BaMn2BiAs (I4mm)

This crystal was built from BaMn2PAs (I4mm) by replacing P by Bi.

Our DFT code relaxed the cell in PBEsol, with our DFT code's soft PAW datasets, plane waves to 420 eV, Gaussian smearing of 0.1 eV. That geometry also served for the hybrid M06-SX (VASP). A copy was also relaxed with the machine-learned potential SevenNet-0.

Computing times, on virtual CPUs of a shared AMD EPYC server
Method | k-points | One run
PBEsol (our DFT code) | 9×9×9 | 88 s on 1 CPU
r2SCAN (our DFT code) | 9×9×9 | 1.7 min on 1 CPU
v2-sregTM (VASP) | 9×9×9 | not given
M06-SX (VASP) | 5×5×5 | not given
SevenNet-0 | n/a | under 1 s on 1 CPU
PBEsol+DMFT (w2dynamics) | 10×10×10 | not given
One run is the wall time to compute the 5-atom cell from scratch, at fixed geometry with those k-points, plus any analysis of its bands, orbitals and charges, which differs between methods. DMFT's k-points and times are for primitive cells, which can have fewer atoms, and one run covers its bands and all the iterations of its loop.

The formation energy's elemental references include antiferromagnetic fcc Mn. M06-SX is a screened hybrid meta-GGA of the Minnesota family, meant for both molecules and solids. Bulk BaMn2BiAs was computed with parallel spins. At its relaxed geometry under PBEsol, the lower of two antiparallel starts ends about 120 meV per magnetic atom lower, so the moment, gap and stability given are not the ground state's.

The crystal is tetragonal (I4mm). Its primitive cell in JSON:
{"lattice_angstrom": [[0.0, -3.927, 0.0], [-3.927, 0.0, 0.0], [1.9635, -1.9635, -7.1852]], "species": ["Bi", "Mn", "Mn", "As", "Ba"], "fractional": [[0.6317, 0.3683, 0.7366], [0.7573, 0.7427, 0.4854], [0.2573, 0.2427, 0.4854], [0.3518, 0.6482, 0.2965], [0.9745, 0.0255, 0.051]]}

Property | PBEsol | M06-SX | SevenNet-0
Formation energy (eV/atom) | −0.294 | n/a | −0.377
Spin moment per atom (μB) | 0.87 | 1.82 | n/a
Volume per atom (Å³) | 22.16 | n/a | 23.77
Bulk modulus (GPa) | 65 | n/a | 43

It has no band gap in PBEsol, and the states at the Fermi level are mainly Mn d. The hybrid HSE06 in our DFT code has no result, as it relaxes the crystal to another structure. The hybrid HSE06 in the program VASP has no result, as it failed a test of convergence. Dynamical mean-field theory (PBEsol+DMFT in w2dynamics; U = 6.8 eV and J = 0.76 eV on Mn d; a static U of 2 eV on As p) describes the paramagnet at 600 K. Such results depend on U and J, and some true Mott insulators stay metals. The paramagnet is a bad metal, in which d electrons of Mn scatter too strongly to form quasiparticles, so it has no mass enhancement. It has unscreened d moments of up to 3.1 μB.

At 0 K, PBEsol finds no imaginary vibration at the zone centre.